Relaxed structures: Y2Sc3Al2N7

In Y2Sc3Al2N7, every Sc atom was replaced by Ga or In. Each began in the structure of Y2Sc3Al2N7, and the atoms and the lattice relaxed within its symmetry.

Y2Ga3Al2N7 (R3m), held on the lattice of Y2Sc3Al2N7, relaxed in PBEsol (VASP):
{"group": "R3m", "cell": {"a": 3.171, "c": 54.253}, "sites": [["Al", "3a", 0, 0, 0.1422], ["Al", "3a", 0, 0, 0.8531], ["Ga", "3a", 0, 0, 0.285], ["Ga", "3a", 0, 0, 0.4305], ["Ga", "3a", 0, 0, 0.7176], ["N", "3a", 0, 0, 0.0745], ["N", "3a", 0, 0, 0.2081], ["N", "3a", 0, 0, 0.3623], ["N", "3a", 0, 0, 0.4981], ["N", "3a", 0, 0, 0.6412], ["N", "3a", 0, 0, 0.7878], ["N", "3a", 0, 0, 0.9296], ["Y", "3a", 0, 0, 0.0013], ["Y", "3a", 0, 0, 0.5688]]}
